Relaxed structures: NaClF

Biaxial strain was applied to NaClF in the (110) plane. Positive strain is tensile. Indices refer to the conventional cell of the ordered crystal (I4/mmm). The atoms and the rest of the lattice relaxed, so that the only stress is the imposed one.

NaClF (I4/mmm), unstable to distortion according to a learned potential, relaxed in HSE06 (VASP):
{"group": "I4/mmm", "cell": {"a": 3.37, "c": 18.818}, "sites": [["Cl", "4e", 0, 0, 0.4472], ["F", "4e", 0, 0, 0.3092], ["Na", "4e", 0, 0, 0.1875]]}

NaClF (I4/mmm), unstable to distortion according to a learned potential, relaxed in r2SCAN (VASP):
{"group": "I4/mmm", "cell": {"a": 3.338, "c": 18.253}, "sites": [["Cl", "4e", 0, 0, 0.4445], ["F", "4e", 0, 0, 0.3084], ["Na", "4e", 0, 0, 0.1844]]}

NaClF (I4/mmm), -1.6% biaxial strain in the (110) plane, relaxed in PBEsol (VASP):
{"group": "Fmmm", "cell": {"a": 4.677, "b": 4.818, "c": 17.76}, "sites": [["Cl", "8i", 0, 0, 0.4425], ["F", "8i", 0, 0, 0.3086], ["Na", "8i", 0, 0, 0.1808]]}

NaClF (I4/mmm), -1.6% biaxial strain in the (110) plane, relaxed in r2SCAN (VASP):
{"group": "Fmmm", "cell": {"a": 4.647, "b": 4.784, "c": 17.958}, "sites": [["Cl", "8i", 0, 0, 0.4435], ["F", "8i", 0, 0, 0.3079], ["Na", "8i", 0, 0, 0.183]]}

NaClF (I4/mmm), -0.8% biaxial strain in the (110) plane, relaxed in HSE06 (VASP):
{"group": "Fmmm", "cell": {"a": 4.728, "b": 4.798, "c": 18.679}, "sites": [["Cl", "8i", 0, 0, 0.4468], ["F", "8i", 0, 0, 0.3092], ["Na", "8i", 0, 0, 0.187]]}

NaClF (I4/mmm), -0.8% biaxial strain in the (110) plane, relaxed in PBEsol (VASP):
{"group": "Fmmm", "cell": {"a": 4.715, "b": 4.785, "c": 17.904}, "sites": [["Cl", "8i", 0, 0, 0.443], ["F", "8i", 0, 0, 0.3089], ["Na", "8i", 0, 0, 0.1814]]}

NaClF (I4/mmm), -0.8% biaxial strain in the (110) plane, relaxed in r2SCAN (VASP):
{"group": "Fmmm", "cell": {"a": 4.685, "b": 4.753, "c": 18.104}, "sites": [["Cl", "8i", 0, 0, 0.444], ["F", "8i", 0, 0, 0.3082], ["Na", "8i", 0, 0, 0.1835]]}

NaClF (I4/mmm), +0.8% biaxial strain in the (110) plane, relaxed in HSE06 (VASP):
{"group": "Fmmm", "cell": {"a": 4.738, "b": 4.805, "c": 18.98}, "sites": [["Cl", "8i", 0, 0, 0.4477], ["F", "8i", 0, 0, 0.3091], ["Na", "8i", 0, 0, 0.1881]]}

NaClF (I4/mmm), +0.8% biaxial strain in the (110) plane, relaxed in PBEsol (VASP):
{"group": "Fmmm", "cell": {"a": 4.724, "b": 4.791, "c": 18.193}, "sites": [["Cl", "8i", 0, 0, 0.4439], ["F", "8i", 0, 0, 0.3095], ["Na", "8i", 0, 0, 0.1826]]}

NaClF (I4/mmm), +0.8% biaxial strain in the (110) plane, relaxed in r2SCAN (VASP):
{"group": "Fmmm", "cell": {"a": 4.69, "b": 4.76, "c": 18.396}, "sites": [["Cl", "8i", 0, 0, 0.0551], ["F", "8i", 0, 0, 0.1914], ["Na", "8i", 0, 0, 0.3153]]}

NaClF (I4/mmm), +1.6% biaxial strain in the (110) plane, relaxed in HSE06 (VASP):
{"group": "Fmmm", "cell": {"a": 4.715, "b": 4.843, "c": 19.131}, "sites": [["Cl", "8i", 0, 0, 0.4481], ["F", "8i", 0, 0, 0.309], ["Na", "8i", 0, 0, 0.1887]]}

NaClF (I4/mmm), +1.6% biaxial strain in the (110) plane, relaxed in PBEsol (VASP):
{"group": "Fmmm", "cell": {"a": 4.696, "b": 4.829, "c": 18.337}, "sites": [["Cl", "8i", 0, 0, 0.4444], ["F", "8i", 0, 0, 0.3097], ["Na", "8i", 0, 0, 0.1832]]}

NaClF (I4/mmm), +1.6% biaxial strain in the (110) plane, relaxed in r2SCAN (VASP):
{"group": "Fmmm", "cell": {"a": 4.662, "b": 4.798, "c": 18.542}, "sites": [["Cl", "8i", 0, 0, 0.4454], ["F", "8i", 0, 0, 0.3087], ["Na", "8i", 0, 0, 0.1854]]}

NaClF (I4/mmm), +1.6% biaxial strain in the (110) plane, other dimensions held, relaxed in HSE06 (VASP):
{"group": "Fmmm", "cell": {"a": 4.767, "b": 4.843, "c": 19.131}, "sites": [["Cl", "8i", 0, 0, 0.4481], ["F", "8i", 0, 0, 0.3089], ["Na", "8i", 0, 0, 0.1888]]}

NaClF (I4/mmm), +1.6% biaxial strain in the (110) plane, other dimensions held, relaxed in PBEsol (VASP):
{"group": "Fmmm", "cell": {"a": 4.753, "b": 4.829, "c": 18.337}, "sites": [["Cl", "8i", 0, 0, 0.4444], ["F", "8i", 0, 0, 0.3096], ["Na", "8i", 0, 0, 0.1834]]}

NaClF (I4/mmm), +1.6% biaxial strain in the (110) plane, other dimensions held, relaxed in r2SCAN (VASP):
{"group": "Fmmm", "cell": {"a": 4.722, "b": 4.798, "c": 18.542}, "sites": [["Cl", "8i", 0, 0, 0.4454], ["F", "8i", 0, 0, 0.3086], ["Na", "8i", 0, 0, 0.1855]]}
